Relaxed structures: TaW3Mo4

In TaW3Mo4, one Mo atom in 16 (next to 8 W) was replaced by V or Re. All runs used one cell of 32 atoms, in which the atoms and the lattice relaxed.

V substituting for Mo (next to 8 W) in TaW3Mo4 (Pmmm), 1 in 16, relaxed in r2SCAN:
{"group": "Fmmm", "cell": {"a": 8.962, "b": 12.656, "c": 17.935}, "sites": [["Mo", "4a", 0, 0, 0], ["Mo", "8c", 0, 0.25, 0.25], ["Mo", "8h", 0, 0.2494, 0.5], ["Mo", "8i", 0, 0, 0.2499], ["Mo", "16j", 0.25, 0.25, 0.1226], ["Mo", "16n", 0.249, 0, 0.3777], ["Ta", "16k", 0.25, 0.1251, 0.25], ["V", "4b", 0, 0, 0.5], ["W", "16m", 0, 0.1244, 0.3764], ["W", "16m", 0, 0.125, 0.1244], ["W", "16o", 0.2489, 0.1244, 0.5]]}

V substituting for Mo (next to 8 W) in TaW3Mo4 (Pmmm), 1 in 16, relaxed in PBEsol:
{"group": "Fmmm", "cell": {"a": 8.911, "b": 12.59, "c": 17.812}, "sites": [["Mo", "4a", 0, 0, 0], ["Mo", "8c", 0, 0.25, 0.25], ["Mo", "8h", 0, 0.2495, 0.5], ["Mo", "8i", 0, 0, 0.25], ["Mo", "16j", 0.25, 0.25, 0.1228], ["Mo", "16n", 0.2491, 0, 0.3775], ["Ta", "16k", 0.25, 0.1251, 0.25], ["V", "4b", 0, 0, 0.5], ["W", "16m", 0, 0.1243, 0.3765], ["W", "16m", 0, 0.125, 0.1244], ["W", "16o", 0.2488, 0.1244, 0.5]]}

V substituting for Mo (next to 8 W) in TaW3Mo4 (Pmmm), 1 in 16, relaxed in HSE06:
{"group": "Fmmm", "cell": {"a": 8.932, "b": 12.612, "c": 17.894}, "sites": [["Mo", "4a", 0, 0, 0], ["Mo", "8c", 0, 0.25, 0.25], ["Mo", "8h", 0, 0.2494, 0.5], ["Mo", "8i", 0, 0, 0.2499], ["Mo", "16j", 0.25, 0.25, 0.1224], ["Mo", "16n", 0.249, 0, 0.3779], ["Ta", "16k", 0.25, 0.1251, 0.25], ["V", "4b", 0, 0, 0.5], ["W", "16m", 0, 0.1243, 0.3766], ["W", "16m", 0, 0.125, 0.1244], ["W", "16o", 0.2489, 0.1244, 0.5]]}

Re substituting for Mo (next to 8 W) in TaW3Mo4 (Pmmm), 1 in 16, relaxed in r2SCAN:
{"group": "Fmmm", "cell": {"a": 8.975, "b": 12.676, "c": 17.94}, "sites": [["Mo", "4a", 0, 0, 0], ["Mo", "8c", 0, 0.25, 0.25], ["Mo", "8h", 0, 0.2491, 0.5], ["Mo", "8i", 0, 0, 0.2498], ["Mo", "16j", 0.25, 0.25, 0.1226], ["Mo", "16n", 0.2494, 0, 0.3775], ["Re", "4b", 0, 0, 0.5], ["Ta", "16k", 0.25, 0.1249, 0.25], ["W", "16m", 0, 0.1248, 0.3756], ["W", "16m", 0, 0.1252, 0.1243], ["W", "16o", 0.2496, 0.125, 0.5]]}

Re substituting for Mo (next to 8 W) in TaW3Mo4 (Pmmm), 1 in 16, relaxed in PBEsol:
{"group": "Fmmm", "cell": {"a": 8.922, "b": 12.605, "c": 17.836}, "sites": [["Mo", "4a", 0, 0, 0], ["Mo", "8c", 0, 0.25, 0.25], ["Mo", "8h", 0, 0.2491, 0.5], ["Mo", "8i", 0, 0, 0.2498], ["Mo", "16j", 0.25, 0.25, 0.1228], ["Mo", "16n", 0.2494, 0, 0.3773], ["Re", "4b", 0, 0, 0.5], ["Ta", "16k", 0.25, 0.125, 0.25], ["W", "16m", 0, 0.1248, 0.3755], ["W", "16m", 0, 0.1252, 0.1243], ["W", "16o", 0.2497, 0.125, 0.5]]}

Re substituting for Mo (next to 8 W) in TaW3Mo4 (Pmmm), 1 in 16, relaxed in HSE06:
{"group": "Fmmm", "cell": {"a": 8.938, "b": 12.636, "c": 17.911}, "sites": [["Mo", "4a", 0, 0, 0], ["Mo", "8c", 0, 0.25, 0.25], ["Mo", "8h", 0, 0.2491, 0.5], ["Mo", "8i", 0, 0, 0.2499], ["Mo", "16j", 0.25, 0.25, 0.1224], ["Mo", "16n", 0.2494, 0, 0.3778], ["Re", "4b", 0, 0, 0.5], ["Ta", "16k", 0.25, 0.1249, 0.25], ["W", "16m", 0, 0.1248, 0.3756], ["W", "16m", 0, 0.1252, 0.1243], ["W", "16o", 0.2496, 0.125, 0.5]]}
